Relaxed structures: CdZnO2

One point defect at a time was put into CdZnO2: O vacancy (next to 1 Cd and 3 Zn); Zn interstitial. The perfect cell has 28 atoms. Its lattice was held, and the atoms relaxed.

CdZnO2 (R3m), relaxed in PBEsol (SIESTA):
{"group": "R3m", "cell": {"a": 3.378, "c": 16.986}, "sites": [["Cd", "3a", 0, 0, 0.497], ["O", "3a", 0, 0, 0.3679], ["O", "3a", 0, 0, 0.8852], ["Zn", "3a", 0, 0, 0.9998]]}

A neutral O vacancy (next to 1 Cd and 3 Zn) in CdZnO2 (R3m), 28-atom cell, relaxed in r2SCAN (VASP):
{"group": "R3", "cell": {"a": 8.924, "c": 17.079}, "sites": [["Cd", "3a", 0, 0, 0.8988], ["Cd", "9b", 0.0514, 0.8087, 0.5946], ["Cd", "9b", 0.1401, 0.4246, 0.9276], ["O", "3a", 0, 0, 0.3144], ["O", "9b", 0.04, 0.806, 0.4643], ["O", "9b", 0.0453, 0.8221, 0.9779], ["O", "9b", 0.1419, 0.4322, 0.7979], ["O", "9b", 0.1481, 0.4309, 0.3191], ["Zn", "3a", 0, 0, 0.4284], ["Zn", "9b", 0.042, 0.8111, 0.0913], ["Zn", "9b", 0.1293, 0.4087, 0.4312]]}

A neutral O vacancy (next to 1 Cd and 3 Zn) in CdZnO2 (R3m), 28-atom cell, relaxed in PBE (VASP):
{"group": "R3", "cell": {"a": 9.069, "c": 17.226}, "sites": [["Cd", "3a", 0, 0, 0.8132], ["Cd", "9b", 0.0494, 0.2419, 0.4532], ["Cd", "9b", 0.142, 0.7182, 0.7857], ["O", "3a", 0, 0, 0.4006], ["O", "9b", 0.0423, 0.2336, 0.5831], ["O", "9b", 0.0506, 0.2363, 0.0629], ["O", "9b", 0.14, 0.7067, 0.9163], ["O", "9b", 0.1538, 0.7124, 0.4031], ["Zn", "3a", 0, 0, 0.286], ["Zn", "9b", 0.0554, 0.265, 0.9508], ["Zn", "9b", 0.1433, 0.708, 0.2892]]}

A neutral O vacancy (next to 1 Cd and 3 Zn) in CdZnO2 (R3m), 28-atom cell, relaxed in PBEsol (SIESTA):
{"group": "R3", "cell": {"a": 8.936, "c": 16.986}, "sites": [["Cd", "3a", 0, 0, 0.8987], ["Cd", "9b", 0.0515, 0.8079, 0.5949], ["Cd", "9b", 0.14, 0.4246, 0.9282], ["O", "3a", 0, 0, 0.3139], ["O", "9b", 0.0396, 0.8053, 0.4644], ["O", "9b", 0.0455, 0.8233, 0.977], ["O", "9b", 0.1417, 0.4321, 0.7983], ["O", "9b", 0.1486, 0.4315, 0.3182], ["Zn", "3a", 0, 0, 0.4289], ["Zn", "9b", 0.0418, 0.8107, 0.0917], ["Zn", "9b", 0.1299, 0.4092, 0.4313]]}

A neutral Zn interstitial in CdZnO2 (R3m), 28-atom cell, relaxed in r2SCAN (VASP):
29
Lattice="-1.6865 4.8684 -5.693 3.3729 3.8947 5.693 5.0594 -0.9737 -5.693" pbc="T T T"
O 1.598 4.83 -7.584
O 4.967 5.019 -7.625
O 3.365 2.001 -7.541
Zn 4.835 1.108 -6.662
Zn 2.735 2.338 -5.683
Zn 4.985 4.849 -5.708
Zn 1.637 5.027 -5.665
O 0.135 3.764 -5.11
O 5.114 6.771 -5.088
O 5.558 0.671 -4.961
O 3.295 4.037 -5.04
Cd 1.704 0.992 -2.951
Cd 6.488 3.912 -2.975
Cd -0.06 4.138 -2.981
Cd 4.882 1.027 -2.919
Cd 4.953 6.806 -2.907
Cd 3.157 3.884 -2.829
Cd 1.61 6.999 -2.805
O 3.255 5.864 -1.956
O 4.902 2.956 -1.916
O 1.43 2.904 -1.792
Zn 5.189 2.903 -0.009
Zn 3.268 5.773 -0.026
Zn 1.978 2.985 0.139
Zn 1.795 8.473 0.097
O 4.938 4.821 0.555
O 1.613 4.874 0.566
O 3.546 1.999 0.697
O 3.254 4.142 3.852

A neutral Zn interstitial in CdZnO2 (R3m), 28-atom cell, relaxed in PBE (VASP):
29
Lattice="-1.7139 4.9475 -5.7421 3.4277 3.958 5.7421 5.1416 -0.9895 -5.7421" pbc="T T T"
O 1.644 4.918 -7.669
O 5.073 5.085 -7.692
O 3.427 2.03 -7.623
Zn 4.924 1.116 -6.756
Zn 2.801 2.37 -5.736
Zn 5.066 4.931 -5.747
Zn 1.656 5.1 -5.718
O 0.107 3.851 -5.155
O 3.342 4.095 -5.078
O 5.167 6.888 -5.13
O 5.599 0.711 -5.005
Cd 1.731 0.981 -2.966
Cd 6.6 3.967 -2.996
Cd -0.044 4.196 -2.999
Cd 4.999 1.036 -2.917
Cd 5.041 6.919 -2.924
Cd 3.222 3.965 -2.842
Cd 1.654 7.093 -2.826
O 3.326 5.965 -1.968
O 4.98 3.002 -1.948
O 1.478 2.933 -1.833
Zn 5.244 2.962 -0.008
Zn 3.322 5.886 -0.01
Zn 1.984 3.033 0.145
Zn 1.791 8.627 0.115
O 5.027 4.918 0.572
O 1.644 4.955 0.572
O 3.578 2.029 0.693
O 3.307 4.189 3.875

A neutral Zn interstitial in CdZnO2 (R3m), 28-atom cell, relaxed in PBEsol (SIESTA):
29
Lattice="-1.6888 4.8751 -5.6619 3.3776 3.9001 5.6619 5.0664 -0.975 -5.6619" pbc="T T T"
O 1.6 4.848 -7.573
O 4.959 5.029 -7.6
O 3.372 2.019 -7.501
Zn 4.828 1.109 -6.594
Zn 2.688 2.382 -5.667
Zn 4.985 4.837 -5.682
Zn 1.633 5.071 -5.645
O 0.187 3.749 -5.076
O 5.14 6.765 -5.063
O 3.282 4.064 -4.991
O 5.635 0.627 -4.929
Cd -0.064 4.14 -2.96
Cd 1.672 0.982 -2.922
Cd 4.887 1.029 -2.93
Cd 6.48 3.941 -2.945
Cd 4.951 6.813 -2.895
Cd 3.139 3.922 -2.798
Cd 1.599 7.007 -2.782
O 4.879 2.954 -1.937
O 3.255 5.895 -1.931
O 1.428 2.898 -1.795
Zn 5.234 2.91 -0.032
Zn 3.267 5.758 0.005
Zn 2.008 2.982 0.131
Zn 1.834 8.447 0.089
O 4.958 4.819 0.564
O 1.602 4.864 0.569
O 3.591 2.022 0.706
O 3.233 4.147 3.831
